Relaxed structures: Zr6SnBi2

Films of Zr6SnBi2 with (10-10) faces were cut to different thicknesses. Each has the bulk's composition, and bare surfaces. Indices refer to the conventional cell of the ordered crystal (P-62m). The in-plane lattice was held at the bulk's, and all atoms relaxed.

The (10-10) surface of Zr6SnBi2 (P-62m), 6.7 Å film, relaxed in r2SCAN:
9
Lattice="4.0887 0 0 0 7.764 0 0 0 18.3473" pbc="T T F"
Bi 2.044 7.707 6.849
Zr 0 2.239 6.875
Zr 2.044 4.798 7.316
Zr 2.044 2.041 9.174
Sn 0 4.106 9.174
Zr 0 7.065 9.174
Zr 2.044 4.798 11.032
Zr 0 2.239 11.472
Bi 2.044 7.707 11.499

The (10-10) surface of Zr6SnBi2 (P-62m), 6.7 Å film, relaxed in PBEsol:
9
Lattice="4.0261 0 0 0 7.704 0 0 0 18.3473" pbc="T T F"
Zr 0 2.238 6.894
Bi 2.013 7.652 6.862
Zr 2.013 4.771 7.33
Zr 2.013 2.007 9.174
Sn 0 4.059 9.174
Zr 0 6.983 9.174
Zr 2.013 4.771 11.017
Zr 0 2.238 11.454
Bi 2.013 7.652 11.485

The (10-10) surface of Zr6SnBi2 (P-62m), 13.3 Å film, relaxed in r2SCAN:
18
Lattice="4.0887 0 0 0 7.764 0 0 0 25.0189" pbc="T T F"
Zr 0 2.26 6.783
Bi 2.044 7.703 6.798
Zr 2.044 4.809 7.357
Zr 2.044 1.973 9.109
Zr 0 7.004 9.102
Sn 0 3.971 9.155
Zr 2.044 4.855 10.875
Bi 2.044 0.013 11.346
Zr 0 2.351 11.854
Zr 0 6.233 13.165
Bi 2.044 3.895 13.673
Zr 2.044 0.973 14.143
Sn 0 0.089 15.864
Zr 0 3.122 15.917
Zr 2.044 5.855 15.91
Zr 2.044 0.927 17.662
Bi 2.044 3.821 18.221
Zr 0 6.142 18.236

The (10-10) surface of Zr6SnBi2 (P-62m), 13.3 Å film, relaxed in PBEsol:
18
Lattice="4.0261 0 0 0 7.704 0 0 0 25.0189" pbc="T T F"
Zr 0 2.266 6.828
Bi 2.013 7.651 6.817
Zr 2.013 4.78 7.398
Zr 2.013 1.941 9.12
Zr 0 6.938 9.121
Sn 0 3.934 9.193
Zr 2.013 4.82 10.904
Bi 2.013 0.012 11.347
Zr 0 2.327 11.862
Zr 0 6.179 13.157
Bi 2.013 3.864 13.672
Zr 2.013 0.968 14.115
Sn 0 0.082 15.826
Zr 0 3.086 15.898
Zr 2.013 5.793 15.898
Zr 2.013 0.928 17.621
Bi 2.013 3.799 18.201
Zr 0 6.118 18.191

The (10-10) surface of Zr6SnBi2 (P-62m), 20.0 Å film, relaxed in r2SCAN:
27
Lattice="4.0887 0 0 0 7.764 0 0 0 31.6904" pbc="T T F"
Zr 0 2.247 6.754
Bi 2.044 7.693 6.782
Zr 2.044 4.795 7.319
Zr 2.044 1.968 9.085
Sn 0 3.965 9.117
Zr 0 6.998 9.09
Zr 2.044 4.858 10.83
Bi 2.044 0.015 11.332
Zr 0 2.342 11.816
Zr 0 6.23 13.144
Bi 2.044 3.888 13.617
Zr 2.044 0.972 14.144
Sn 0 0.025 15.845
Zr 0 3.122 15.845
Zr 2.044 5.842 15.845
Zr 2.044 0.972 17.546
Bi 2.044 3.888 18.073
Zr 0 6.23 18.547
Zr 0 2.342 19.875
Bi 2.044 0.015 20.358
Zr 2.044 4.858 20.861
Zr 2.044 1.968 22.606
Sn 0 3.965 22.574
Zr 0 6.998 22.601
Zr 2.044 4.795 24.372
Zr 0 2.247 24.936
Bi 2.044 7.693 24.908

The (10-10) surface of Zr6SnBi2 (P-62m), 20.0 Å film, relaxed in PBEsol:
27
Lattice="4.0261 0 0 0 7.704 0 0 0 31.6904" pbc="T T F"
Zr 0 2.251 6.826
Bi 2.013 7.639 6.828
Zr 2.013 4.767 7.388
Zr 2.013 1.935 9.122
Zr 0 6.933 9.135
Sn 0 3.926 9.183
Zr 2.013 4.829 10.883
Bi 2.013 0.018 11.362
Zr 0 2.321 11.85
Zr 0 6.18 13.162
Bi 2.013 3.856 13.636
Zr 2.013 0.965 14.145
Sn 0 0.027 15.845
Zr 0 3.097 15.845
Zr 2.013 5.786 15.845
Zr 2.013 0.965 17.545
Bi 2.013 3.856 18.054
Zr 0 6.18 18.528
Zr 0 2.321 19.84
Bi 2.013 0.018 20.329
Zr 2.013 4.829 20.808
Sn 0 3.926 22.507
Zr 2.013 1.935 22.568
Zr 0 6.933 22.555
Zr 2.013 4.767 24.302
Zr 0 2.251 24.864
Bi 2.013 7.639 24.863
